Relaxed structures: Zr5TiC6

In Zr5TiC6, one C atom in 18 (next to 6 Zr) was replaced by O, F or Cl. All runs used one cell of 36 atoms, in which the atoms and the lattice relaxed.

Zr5TiC6 (P-1), relaxed in r2SCAN:
{"group": "P-1", "cell": {"a": 3.294, "b": 6.584, "c": 7.361, "alpha": 102.92, "beta": 102.92, "gamma": 90.02}, "sites": [["C", "2i", 0.1624, 0.5809, 0.3248], ["C", "2i", 0.166, 0.0833, 0.332], ["C", "2i", 0.4997, 0.7401, 0.9994], ["Ti", "1c", 0, 0.5, 0], ["Zr", "1a", 0, 0, 0], ["Zr", "2i", 0.3348, 0.6653, 0.6697], ["Zr", "2i", 0.3352, 0.1697, 0.6703]]}

Zr5TiC6 (started in P-1), relaxed in PBEsol (doubtful: it relaxed to a cell whose proportions differ from the given one's by over 8%):
{"group": "C2/m", "cell": {"a": 14.222, "b": 3.265, "c": 6.524, "beta": 103.26}, "sites": [["C", "4i", 0.0003, 0.5, 0.2603], ["C", "4i", 0.1624, 0, 0.5809], ["C", "4i", 0.1662, 0, 0.0834], ["Ti", "2c", 0, 0, 0.5], ["Zr", "2a", 0, 0, 0], ["Zr", "4i", 0.1649, 0.5, 0.8305], ["Zr", "4i", 0.1655, 0.5, 0.3347]]}

Zr5TiC6 (P-1), relaxed in HSE06:
{"group": "P-1", "cell": {"a": 3.279, "b": 6.553, "c": 7.326, "alpha": 102.92, "beta": 102.92, "gamma": 90.03}, "sites": [["C", "2i", 0.1622, 0.5808, 0.3244], ["C", "2i", 0.166, 0.0834, 0.332], ["C", "2i", 0.4996, 0.7397, 0.9994], ["Ti", "1c", 0, 0.5, 0], ["Zr", "1a", 0, 0, 0], ["Zr", "2i", 0.3347, 0.6653, 0.6695], ["Zr", "2i", 0.3352, 0.1696, 0.6702]]}

O substituting for C (next to 6 Zr) in Zr5TiC6 (P-1), 1 in 18, relaxed in r2SCAN:
36
Lattice="-1.5094 -3.2935 6.4032 -5.6588 -1.6422 -6.4005 7.1672 -4.9342 0.0025" pbc="T T T"
Zr -1.123 -4.929 -5.316
C 1.136 -4.944 -4.736
Zr -3.81 -3.312 -4.236
C -1.458 -3.279 -3.727
Ti 0.745 -6.566 -3.213
Ti 0.75 -3.297 -3.192
C 2.975 -6.589 -2.678
C -4.221 -4.923 -2.682
Zr -1.858 -4.937 -2.134
Zr -1.87 -1.643 -2.146
C 0.388 -4.928 -1.667
C 0.392 -8.241 -1.643
Zr 2.617 -4.934 -1.082
Zr -4.541 -3.264 -1.107
C -2.277 -6.57 -0.529
C 4.936 -4.934 -0.527
C -2.275 -3.301 -0.524
Zr 0.009 -6.582 0.002
Zr 7.124 -4.934 -0.009
Zr 0.005 -3.287 0
C 2.251 -6.594 0.534
O -4.922 -4.936 0.536
C 2.257 -3.275 0.538
Zr 4.543 -6.583 1.09
Zr -2.565 -4.936 1.107
C -0.402 -4.936 1.661
C -0.372 -1.631 1.654
Zr 1.865 -4.937 2.141
Zr 1.852 -8.201 2.175
C 4.212 -4.938 2.688
C -2.981 -3.298 2.674
Ti -0.742 -3.296 3.218
C 1.455 -6.582 3.723
Zr 3.801 -6.58 4.259
C -1.11 -4.929 4.751
Zr 1.119 -4.964 5.288

O substituting for C (next to 6 Zr) in Zr5TiC6 (P-1), 1 in 18, relaxed in PBEsol (doubtful: it relaxed to a cell whose proportions differ from the given one's by over 8%):
36
Lattice="-1.4962 -3.2645 6.3457 -5.6095 -1.6275 -6.343 7.1058 -4.8922 0.002" pbc="T T T"
Zr -1.11 -4.888 -5.269
C 1.125 -4.899 -4.692
Zr -3.769 -3.278 -4.202
C -1.446 -3.251 -3.692
Ti 0.742 -6.512 -3.179
Ti 0.747 -3.266 -3.165
C 2.947 -6.531 -2.654
C -4.18 -4.881 -2.657
Zr -1.847 -4.894 -2.117
Zr -1.858 -1.629 -2.124
C 0.386 -4.886 -1.655
C 0.389 -8.167 -1.635
Zr 2.596 -4.891 -1.073
Zr -4.503 -3.241 -1.092
C -2.256 -6.514 -0.524
C 4.888 -4.891 -0.524
C -2.256 -3.271 -0.52
Zr 0.008 -6.524 0.003
Zr 7.07 -4.892 -0.009
Zr 0.005 -3.26 0.001
C 2.235 -6.535 0.529
O -4.876 -4.893 0.531
C 2.24 -3.249 0.533
Zr 4.504 -6.525 1.079
Zr -2.551 -4.893 1.094
C -0.371 -1.619 1.644
C -0.396 -4.893 1.651
Zr 1.842 -8.134 2.15
Zr 1.854 -4.894 2.123
C 4.175 -4.896 2.663
C -2.952 -3.268 2.652
Ti -0.737 -3.267 3.184
C 1.443 -6.525 3.689
Zr 3.761 -6.523 4.221
C -1.102 -4.887 4.704
Zr 1.108 -4.916 5.247

O substituting for C (next to 6 Zr) in Zr5TiC6 (P-1), 1 in 18, relaxed in HSE06:
36
Lattice="-1.5024 -3.2782 6.3738 -5.6313 -1.6345 -6.3708 7.1324 -4.9109 0.0024" pbc="T T T"
Zr -1.118 -4.906 -5.291
C 1.131 -4.921 -4.711
Zr -3.791 -3.297 -4.217
C -1.449 -3.263 -3.709
Ti 0.741 -6.535 -3.199
Ti 0.746 -3.281 -3.177
C 2.959 -6.557 -2.667
C -4.204 -4.9 -2.669
Zr -1.85 -4.914 -2.123
Zr -1.864 -1.636 -2.136
C 0.387 -4.904 -1.663
C 0.39 -8.203 -1.638
Zr 2.603 -4.911 -1.077
Zr -4.518 -3.248 -1.101
C -2.267 -6.539 -0.526
C 4.912 -4.91 -0.525
C -2.265 -3.286 -0.522
Zr 0.009 -6.552 0.002
Zr 7.088 -4.911 -0.01
Zr 0.005 -3.271 0
C 2.239 -6.563 0.531
O -4.899 -4.914 0.534
C 2.247 -3.26 0.536
Zr 4.521 -6.553 1.085
Zr -2.552 -4.913 1.102
C -0.37 -1.622 1.649
C -0.4 -4.913 1.657
Zr 1.859 -4.913 2.131
Zr 1.844 -8.162 2.165
C 4.194 -4.915 2.676
C -2.966 -3.283 2.662
Ti -0.738 -3.281 3.204
C 1.445 -6.551 3.705
Zr 3.781 -6.549 4.239
C -1.104 -4.906 4.726
Zr 1.114 -4.941 5.265

F substituting for C (next to 6 Zr) in Zr5TiC6 (P-1), 1 in 18, relaxed in r2SCAN:
36
Lattice="-1.5148 -3.3017 6.4214 -5.6724 -1.6501 -6.4191 7.1838 -4.9468 0.0002" pbc="T T T"
Zr -1.141 -4.934 -5.332
C 1.142 -4.968 -4.75
Zr -3.842 -3.383 -4.206
C -1.456 -3.288 -3.74
Ti 0.736 -6.571 -3.246
Ti 0.735 -3.326 -3.195
C 2.987 -6.609 -2.691
C -4.239 -4.937 -2.689
Zr -1.877 -1.65 -2.168
Zr -1.861 -4.958 -2.128
C 0.385 -4.935 -1.679
C 0.39 -8.276 -1.64
Zr -4.54 -3.213 -1.156
Zr 2.617 -4.947 -1.078
C -2.291 -6.585 -0.53
C 4.949 -4.946 -0.53
C -2.29 -3.315 -0.522
Zr 0.02 -6.612 -0.004
Zr 7.059 -4.948 -0.027
Zr 0.013 -3.285 -0.006
C 2.254 -6.619 0.53
F -4.931 -4.952 0.537
C 2.263 -3.276 0.54
Zr 4.543 -6.612 1.092
Zr -2.485 -4.949 1.133
C -0.396 -4.952 1.661
C -0.368 -1.628 1.652
Zr 1.877 -4.951 2.133
Zr 1.84 -8.169 2.228
C 4.228 -4.952 2.697
C -2.996 -3.31 2.678
Ti -0.744 -3.306 3.251
C 1.459 -6.601 3.732
Zr 3.82 -6.588 4.264
C -1.111 -4.937 4.771
Zr 1.131 -5.031 5.25

F substituting for C (next to 6 Zr) in Zr5TiC6 (P-1), 1 in 18, relaxed in PBEsol (doubtful: it relaxed to a cell whose proportions differ from the given one's by over 8%):
36
Lattice="-1.5012 -3.273 6.3637 -5.624 -1.6344 -6.3613 7.1222 -4.9031 0.0012" pbc="T T T"
Zr -1.128 -4.892 -5.284
C 1.13 -4.92 -4.705
Zr -3.8 -3.346 -4.172
C -1.447 -3.259 -3.706
Ti 0.734 -6.516 -3.208
Ti 0.735 -3.291 -3.167
C 2.957 -6.548 -2.667
C -4.198 -4.895 -2.662
Zr -1.85 -4.913 -2.111
Zr -1.866 -1.634 -2.145
C 0.383 -4.893 -1.664
C 0.388 -8.198 -1.631
Zr 2.596 -4.902 -1.069
Zr -4.503 -3.192 -1.14
C -2.27 -6.528 -0.524
C 4.899 -4.902 -0.526
C -2.27 -3.285 -0.518
Zr 0.018 -6.551 -0.002
Zr 7.009 -4.904 -0.026
Zr 0.013 -3.259 -0.004
C 2.239 -6.558 0.526
F -4.887 -4.908 0.531
C 2.245 -3.249 0.537
Zr 4.505 -6.55 1.082
Zr -2.474 -4.906 1.121
C -0.368 -1.617 1.642
C -0.39 -4.908 1.653
Zr 1.865 -4.907 2.119
Zr 1.83 -8.103 2.202
C 4.19 -4.909 2.673
C -2.966 -3.28 2.655
Ti -0.739 -3.277 3.215
C 1.446 -6.542 3.699
Zr 3.779 -6.532 4.228
C -1.103 -4.896 4.723
Zr 1.12 -4.98 5.211

F substituting for C (next to 6 Zr) in Zr5TiC6 (P-1), 1 in 18, relaxed in HSE06:
36
Lattice="-1.5078 -3.2862 6.3917 -5.6453 -1.6433 -6.3897 7.1492 -4.924 -0.0003" pbc="T T T"
Zr -1.136 -4.912 -5.308
C 1.137 -4.946 -4.726
Zr -3.824 -3.37 -4.186
C -1.445 -3.274 -3.722
Ti 0.731 -6.542 -3.231
Ti 0.73 -3.311 -3.181
C 2.972 -6.578 -2.681
C -4.223 -4.916 -2.676
Zr -1.871 -1.642 -2.157
Zr -1.852 -4.936 -2.118
C 0.383 -4.913 -1.675
C 0.388 -8.238 -1.636
Zr -4.517 -3.197 -1.15
Zr 2.603 -4.924 -1.074
C -2.281 -6.555 -0.528
C 4.924 -4.923 -0.528
C -2.281 -3.3 -0.521
Zr 0.02 -6.582 -0.005
Zr 7.023 -4.926 -0.028
Zr 0.013 -3.27 -0.006
C 2.242 -6.588 0.527
F -4.909 -4.93 0.535
C 2.253 -3.261 0.538
Zr 4.522 -6.581 1.086
Zr -2.473 -4.927 1.127
C -0.366 -1.621 1.647
C -0.394 -4.929 1.657
Zr 1.871 -4.928 2.123
Zr 1.832 -8.131 2.217
C 4.21 -4.929 2.685
C -2.981 -3.295 2.665
Ti -0.74 -3.291 3.235
C 1.45 -6.57 3.713
Zr 3.801 -6.558 4.244
C -1.105 -4.914 4.746
Zr 1.126 -5.009 5.227

Cl substituting for C (next to 6 Zr) in Zr5TiC6 (P-1), 1 in 18, relaxed in r2SCAN:
36
Lattice="-1.5261 -3.321 6.4605 -5.7006 -1.664 -6.457 7.2238 -4.9808 -0.0056" pbc="T T T"
Zr -1.144 -4.97 -5.364
C 1.136 -4.998 -4.779
Zr -3.878 -3.455 -4.201
C -1.448 -3.32 -3.754
Ti 0.73 -6.612 -3.271
Ti 0.726 -3.36 -3.213
C 3.007 -6.631 -2.726
C -4.264 -4.995 -2.692
Zr -1.883 -1.663 -2.183
Zr -1.866 -4.994 -2.138
C 0.387 -8.322 -1.661
C 0.383 -4.97 -1.689
Zr -4.565 -3.187 -1.196
Zr 2.628 -4.98 -1.086
C -2.285 -6.638 -0.538
C 4.943 -4.98 -0.545
C -2.287 -3.329 -0.53
Zr 0.018 -6.653 -0.011
Zr 7.048 -4.983 -0.043
Zr 0.011 -3.309 -0.01
C 2.266 -6.647 0.528
Cl -4.927 -4.985 0.543
C 2.273 -3.316 0.542
Zr 4.57 -6.656 1.094
Zr -2.445 -4.981 1.155
C -0.362 -4.985 1.669
C -0.383 -1.646 1.662
Zr 1.894 -4.985 2.141
Zr 1.834 -8.185 2.264
C 4.254 -4.983 2.709
C -2.995 -3.325 2.703
Ti -0.759 -3.327 3.271
C 1.466 -6.645 3.751
Zr 3.848 -6.628 4.284
C -1.13 -4.975 4.793
Zr 1.136 -5.103 5.25

Cl substituting for C (next to 6 Zr) in Zr5TiC6 (P-1), 1 in 18, relaxed in PBEsol (doubtful: it relaxed to a cell whose proportions differ from the given one's by over 8%):
36
Lattice="-1.5114 -3.2909 6.4 -5.6486 -1.6475 -6.3965 7.1583 -4.9359 -0.0047" pbc="T T T"
Zr -1.129 -4.928 -5.314
C 1.125 -4.949 -4.734
Zr -3.829 -3.413 -4.166
C -1.442 -3.29 -3.719
Ti 0.73 -6.557 -3.231
Ti 0.731 -3.319 -3.186
C 2.975 -6.568 -2.705
C -4.221 -4.951 -2.661
Zr -1.871 -1.646 -2.159
Zr -1.854 -4.947 -2.121
C 0.385 -8.242 -1.652
C 0.381 -4.927 -1.673
Zr -4.525 -3.168 -1.179
Zr 2.605 -4.934 -1.079
C -2.265 -6.578 -0.532
C 4.891 -4.934 -0.542
C -2.267 -3.298 -0.526
Zr 0.016 -6.59 -0.009
Zr 6.999 -4.937 -0.041
Zr 0.011 -3.282 -0.007
C 2.25 -6.585 0.524
Cl -4.882 -4.938 0.538
C 2.254 -3.287 0.538
Zr 4.528 -6.592 1.082
Zr -2.438 -4.937 1.141
C -0.356 -4.939 1.663
C -0.381 -1.634 1.652
Zr 1.883 -4.939 2.127
Zr 1.827 -8.117 2.232
C 4.212 -4.938 2.683
C -2.967 -3.294 2.678
Ti -0.751 -3.297 3.231
C 1.451 -6.584 3.716
Zr 3.802 -6.571 4.246
C -1.12 -4.932 4.743
Zr 1.125 -5.049 5.214

Cl substituting for C (next to 6 Zr) in Zr5TiC6 (P-1), 1 in 18, relaxed in HSE06:
36
Lattice="-1.5187 -3.3044 6.4288 -5.6723 -1.6564 -6.4256 7.1877 -4.956 -0.0058" pbc="T T T"
Zr -1.139 -4.946 -5.338
C 1.131 -4.975 -4.754
Zr -3.858 -3.437 -4.181
C -1.438 -3.304 -3.735
Ti 0.726 -6.581 -3.255
Ti 0.722 -3.342 -3.199
C 2.99 -6.599 -2.715
C -4.248 -4.971 -2.679
Zr -1.876 -1.655 -2.172
Zr -1.857 -4.969 -2.128
C 0.385 -8.282 -1.657
C 0.381 -4.946 -1.685
Zr -4.541 -3.173 -1.189
Zr 2.614 -4.955 -1.082
C -2.276 -6.605 -0.535
C 4.919 -4.955 -0.542
C -2.277 -3.314 -0.528
Zr 0.018 -6.621 -0.011
Zr 7.013 -4.959 -0.043
Zr 0.011 -3.293 -0.01
C 2.253 -6.614 0.525
Cl -4.903 -4.961 0.54
C 2.263 -3.299 0.539
Zr 4.547 -6.623 1.088
Zr -2.434 -4.957 1.148
C -0.362 -4.96 1.665
C -0.38 -1.637 1.657
Zr 1.887 -4.96 2.131
Zr 1.828 -8.145 2.25
C 4.235 -4.958 2.696
C -2.98 -3.309 2.689
Ti -0.754 -3.311 3.254
C 1.456 -6.612 3.732
Zr 3.827 -6.595 4.263
C -1.123 -4.95 4.767
Zr 1.131 -5.078 5.227
